Relaxed structures: SnSi6C7

A uniaxial stress strained SnSi6C7 along [11-20]. Positive strain is tensile. Indices refer to the conventional cell of the ordered crystal (R3m). The atoms and the rest of the lattice relaxed, so that the only stress is the imposed one.

SnSi6C7 (R3m), -1.5% uniaxial strain along [11-20], relaxed in PBE (VASP):
{"group": "Cm", "cell": {"a": 5.5, "b": 3.118, "c": 18.32, "beta": 95.73}, "sites": [["C", "2a", 0.0338, 0.5, 0.6161], ["C", "2a", 0.158, 0, 0.4808], ["C", "2a", 0.1795, 0.5, 0.0315], ["C", "2a", 0.2492, 0, 0.755], ["C", "2a", 0.2711, 0.5, 0.3072], ["C", "2a", 0.3947, 0, 0.1696], ["C", "2a", 0.4644, 0.5, 0.8932], ["Si", "2a", 0.0002, 0, 0.9972], ["Si", "2a", 0.0698, 0.5, 0.7205], ["Si", "2a", 0.1906, 0, 0.5821], ["Si", "2a", 0.2153, 0.5, 0.1355], ["Si", "2a", 0.285, 0, 0.859], ["Si", "2a", 0.4281, 0, 0.2741], ["Sn", "2a", 0.3103, 0.5, 0.4284]]}

SnSi6C7 (R3m), +1.5% uniaxial strain along [11-20], relaxed in PBE (VASP):
{"group": "Cm", "cell": {"a": 5.465, "b": 3.213, "c": 18.274, "beta": 95.75}, "sites": [["C", "2a", 0.0356, 0, 0.107], ["C", "2a", 0.1148, 0.5, 0.8304], ["C", "2a", 0.2324, 0, 0.6928], ["C", "2a", 0.246, 0.5, 0.2453], ["C", "2a", 0.3251, 0, 0.9687], ["C", "2a", 0.3381, 0.5, 0.5197], ["C", "2a", 0.4567, 0, 0.3843], ["Si", "2a", 0.002, 0, 0.0026], ["Si", "2a", 0.0781, 0.5, 0.7256], ["Si", "2a", 0.2124, 0.5, 0.1409], ["Si", "2a", 0.2915, 0, 0.8643], ["Si", "2a", 0.3026, 0.5, 0.4179], ["Si", "2a", 0.4229, 0, 0.2795], ["Sn", "2a", 0.1916, 0, 0.571]]}

SnSi6C7 (R3m), +3% uniaxial strain along [11-20], relaxed in PBE (VASP):
{"group": "Cm", "cell": {"a": 5.447, "b": 3.26, "c": 18.249, "beta": 95.77}, "sites": [["C", "2a", 0.0355, 0, 0.1071], ["C", "2a", 0.1195, 0.5, 0.8305], ["C", "2a", 0.2341, 0, 0.6928], ["C", "2a", 0.2435, 0.5, 0.2454], ["C", "2a", 0.3274, 0, 0.9687], ["C", "2a", 0.3364, 0.5, 0.52], ["C", "2a", 0.452, 0, 0.3844], ["Si", "2a", 0.0031, 0, 0.0025], ["Si", "2a", 0.0809, 0.5, 0.7255], ["Si", "2a", 0.2112, 0.5, 0.1409], ["Si", "2a", 0.295, 0, 0.8641], ["Si", "2a", 0.2992, 0.5, 0.418], ["Si", "2a", 0.4193, 0, 0.2795], ["Sn", "2a", 0.1928, 0, 0.5707]]}

SnSi6C7 (R3m), +3% uniaxial strain along [11-20], other dimensions held, relaxed in PBE (VASP):
{"group": "Cm", "cell": {"a": 5.483, "b": 3.26, "c": 18.298, "beta": 95.73}, "sites": [["C", "2a", 0.0356, 0, 0.1071], ["C", "2a", 0.1177, 0.5, 0.8304], ["C", "2a", 0.2336, 0, 0.6927], ["C", "2a", 0.2445, 0.5, 0.2454], ["C", "2a", 0.3265, 0, 0.9687], ["C", "2a", 0.337, 0.5, 0.52], ["C", "2a", 0.4539, 0, 0.3845], ["Si", "2a", 0.0027, 0, 0.0025], ["Si", "2a", 0.0798, 0.5, 0.7254], ["Si", "2a", 0.2118, 0.5, 0.1409], ["Si", "2a", 0.2937, 0, 0.8641], ["Si", "2a", 0.3005, 0.5, 0.418], ["Si", "2a", 0.4208, 0, 0.2796], ["Sn", "2a", 0.192, 0, 0.5706]]}
